Relaxed structures: PdS

In PdS, one S atom in 16 was replaced by O or Sb. All runs used one cell of 32 atoms, in which the atoms and the lattice relaxed.

PdS (P42/m), relaxed in HSE12:
{"group": "P4_2/m", "cell": {"a": 6.446, "c": 6.611}, "sites": [["Pd", "2d", 0, 0.5, 0.5], ["Pd", "2e", 0, 0, 0.25], ["Pd", "4j", 0.256, 0.534, 0], ["S", "8k", 0.1926, 0.3082, 0.2718]]}

O substituting for S in PdS (P42/m), 1 in 16, relaxed in r2SCAN:
32
Lattice="-6.4258 6.3741 0.0253 6.4735 6.4219 0.0006 0.0367 6.3846 -6.5718" pbc="T T T"
Pd 0.109 9.509 -6.475
Pd -3.459 14.423 -6.493
O 1.278 8.356 -5.1
S 5.331 10.947 -5.064
Pd 0.093 6.514 -4.982
S -1.184 10.794 -5.016
S 1.319 14.764 -5.049
Pd 0.048 12.794 -4.91
S -1.945 7.636 -4.772
S 2.031 11.522 -4.819
S -4.405 11.583 -4.795
S -1.936 14.077 -4.769
Pd 1.661 9.696 -3.4
Pd 3.235 6.464 -3.303
Pd 4.883 9.458 -3.266
Pd -4.749 9.796 -3.261
Pd 3.272 12.754 -3.276
Pd -1.649 9.371 -3.236
S 2.005 5.188 -1.786
S 4.507 7.669 -1.787
S 2.026 11.444 -1.843
S -2.041 7.597 -1.689
Pd 0.064 12.772 -1.658
Pd 0 6.374 -1.555
S -5.179 8.329 -1.468
S 1.247 8.345 -1.528
S -1.21 10.831 -1.493
S -1.16 4.353 -1.399
Pd -2.992 4.681 0.011
Pd 3.468 4.801 -0.005
Pd 3.045 8.065 0.001
Pd 0.051 9.625 0.01

O substituting for S in PdS (P42/m), 1 in 16, relaxed in PBEsol:
32
Lattice="-6.3571 6.3031 0.0259 6.4092 6.3552 0.0023 0.0382 6.3146 -6.5135" pbc="T T T"
Pd 0.114 9.402 -6.415
Pd -3.401 14.27 -6.434
O 1.278 8.258 -5.055
S -1.178 10.68 -4.978
S 5.273 10.841 -5.025
S 1.32 14.597 -5.006
Pd 0.094 6.444 -4.944
Pd 0.05 12.655 -4.866
S 2.005 11.389 -4.766
S -1.918 7.555 -4.723
S -4.364 11.447 -4.747
S -1.901 13.935 -4.723
Pd 1.648 9.574 -3.365
Pd 3.203 6.397 -3.275
Pd -1.636 9.283 -3.205
Pd 4.839 9.379 -3.24
Pd -4.696 9.674 -3.231
Pd 3.244 12.614 -3.243
S 1.98 5.13 -1.774
S 4.471 7.598 -1.778
S 2.001 11.308 -1.829
S -2.012 7.52 -1.677
Pd 0.07 12.634 -1.645
Pd -0.001 6.307 -1.527
S -5.114 8.231 -1.455
S 1.248 8.251 -1.506
S -1.203 10.721 -1.474
S -1.152 4.309 -1.378
Pd -2.981 4.619 0.01
Pd 3.417 4.752 -0.002
Pd 3.034 7.981 0.002
Pd 0.057 9.524 0.012

O substituting for S in PdS (P42/m), 1 in 16, relaxed in HSE12:
32
Lattice="-6.3985 6.3514 0.0196 6.4382 6.3912 -0.0026 0.0314 6.3625 -6.5508" pbc="T T T"
Pd 0.105 9.47 -6.456
Pd -3.472 14.361 -6.474
O 1.263 8.326 -5.093
S 5.299 10.901 -5.053
Pd 0.091 6.496 -4.963
S -1.184 10.749 -5.008
S 1.297 14.708 -5.046
Pd 0.04 12.744 -4.901
S -1.95 7.607 -4.756
S -4.388 11.538 -4.779
S 2.017 11.488 -4.804
S -1.939 14.013 -4.755
Pd 1.643 9.67 -3.4
Pd 3.22 6.429 -3.289
Pd 4.858 9.399 -3.256
Pd -4.741 9.773 -3.258
Pd 3.246 12.705 -3.271
Pd -1.643 9.325 -3.229
S 1.994 5.168 -1.781
S 4.482 7.632 -1.786
S 2.01 11.398 -1.848
S -2.038 7.57 -1.688
Pd 0.055 12.718 -1.662
Pd -0.003 6.348 -1.56
S -5.162 8.301 -1.475
S 1.233 8.314 -1.523
S -1.208 10.786 -1.491
S -1.152 4.332 -1.394
Pd -2.963 4.674 0.009
Pd 3.463 4.789 -0.006
Pd 3.011 8.021 -0.005
Pd 0.043 9.586 0.003

O substituting for S in PdS (P42/m), 1 in 16, relaxed in HSE06:
32
Lattice="-6.4049 6.3584 0.02 6.4453 6.3988 -0.0022 0.0317 6.3694 -6.5558" pbc="T T T"
Pd 0.105 9.482 -6.462
Pd -3.469 14.378 -6.48
O 1.265 8.334 -5.096
S 5.304 10.914 -5.057
Pd 0.089 6.5 -4.966
S -1.185 10.762 -5.013
S 1.3 14.723 -5.049
Pd 0.04 12.758 -4.904
S -1.95 7.615 -4.758
S -4.394 11.549 -4.782
S 2.018 11.499 -4.806
S -1.939 14.03 -4.759
Pd 1.645 9.68 -3.399
Pd 3.223 6.437 -3.292
Pd 4.863 9.414 -3.259
Pd -4.745 9.78 -3.26
Pd 3.25 12.719 -3.272
Pd -1.645 9.339 -3.232
S 1.996 5.173 -1.784
S 4.488 7.642 -1.789
S 2.012 11.411 -1.848
S -2.038 7.578 -1.691
Pd 0.056 12.733 -1.663
Pd -0.003 6.355 -1.561
S -5.165 8.309 -1.474
S 1.237 8.323 -1.522
S -1.21 10.799 -1.491
S -1.154 4.338 -1.394
Pd -2.971 4.678 0.009
Pd 3.462 4.795 -0.006
Pd 3.019 8.031 -0.004
Pd 0.043 9.597 0.003

Sb substituting for S in PdS (P42/m), 1 in 16, relaxed in r2SCAN:
32
Lattice="-6.45 6.5038 0.0952 6.5178 6.5702 0.0135 0.0766 6.4807 -6.6553" pbc="T T T"
Pd 3.131 14.693 -6.587
Pd 0.084 16.253 -6.56
S 5.239 10.932 -5.139
S -1.081 11.002 -5.134
Pd -0.012 6.341 -4.955
S 1.362 15.033 -5.036
Sb 1.436 8.391 -4.868
Pd 0.114 13.021 -4.913
S -1.901 7.737 -4.82
S -4.375 11.702 -4.797
S 2.11 11.78 -4.769
S -1.889 14.285 -4.765
Pd -3.171 6.527 -3.283
Pd -1.552 9.57 -3.322
Pd 4.815 9.56 -3.309
Pd -4.735 9.949 -3.261
Pd -3.184 13.028 -3.261
Pd 1.801 10.102 -3.09
S 2.014 5.259 -1.833
S -1.907 7.806 -1.824
S 4.466 7.804 -1.771
Pd 0.037 6.526 -1.691
S 2.072 11.963 -1.656
S -1.27 4.541 -1.564
S -5.185 8.521 -1.458
S -1.205 11.054 -1.457
Pd 0.036 13.109 -1.528
S 1.28 8.558 -1.409
Pd 0.092 3.296 -0.062
Pd 3.434 4.829 -0.004
Pd -3.338 8.286 0.016
Pd -2.97 4.901 0.059

Sb substituting for S in PdS (P42/m), 1 in 16, relaxed in PBEsol:
32
Lattice="-6.3146 6.4242 0.0892 6.4311 6.5393 0.0312 0.088 6.4198 -6.6122" pbc="T T T"
Pd -2.786 11.222 -6.549
Pd 3.13 14.58 -6.532
Pd 0.107 16.113 -6.507
S -0.974 10.875 -5.112
S 5.15 10.869 -5.091
S 1.378 14.905 -5.004
Pd -0.017 6.259 -4.915
Pd 0.14 12.913 -4.875
S -1.846 7.683 -4.781
S -4.252 11.57 -4.779
S -1.84 14.199 -4.755
Sb 1.435 8.279 -4.728
S 2.107 11.693 -4.694
Pd -1.488 9.496 -3.296
Pd 4.745 9.512 -3.271
Pd -4.61 9.833 -3.273
Pd -3.085 12.908 -3.254
Pd -3.094 6.475 -3.249
Pd 1.806 10.034 -3.024
S 1.995 5.207 -1.842
S -1.865 7.755 -1.787
S 4.406 7.763 -1.766
Pd 0.049 6.457 -1.664
S 2.101 11.865 -1.615
S -1.19 4.451 -1.525
S -5.053 8.392 -1.532
Pd 0.073 12.994 -1.52
S 1.276 8.478 -1.377
S -1.167 10.97 -1.443
Pd 0.23 3.24 -0.078
Pd 3.355 4.803 0.006
Pd -3.315 8.281 -0.009

Sb substituting for S in PdS (P42/m), 1 in 16, relaxed in HSE06:
32
Lattice="-6.4198 6.4787 0.0696 6.4906 6.5481 0.0169 0.0629 6.4687 -6.6557" pbc="T T T"
Pd -2.877 11.356 -6.61
Pd 3.096 14.648 -6.596
Pd 0.072 16.204 -6.579
S -1.076 10.964 -5.153
S 5.201 10.9 -5.142
S 1.339 14.994 -5.062
Pd -0.025 6.325 -4.952
Sb 1.407 8.371 -4.862
Pd 0.1 12.984 -4.929
S -1.911 7.72 -4.822
S -4.359 11.684 -4.808
S 2.085 11.751 -4.765
S -1.909 14.248 -4.785
Pd -3.163 6.51 -3.293
Pd -1.541 9.53 -3.336
Pd 4.797 9.524 -3.315
Pd -4.723 9.932 -3.289
Pd -3.17 12.987 -3.28
Pd 1.768 10.082 -3.095
S 2.013 5.244 -1.838
S -1.9 7.779 -1.845
S 4.447 7.777 -1.782
Pd 0.038 6.507 -1.701
S 2.075 11.923 -1.665
S -1.247 4.518 -1.56
S -5.159 8.486 -1.5
S -1.196 11.013 -1.462
Pd 0.039 13.063 -1.549
S 1.276 8.526 -1.418
Pd 0.104 3.279 -0.079
Pd 3.428 4.821 -0.001
Pd -3.345 8.244 -0.006
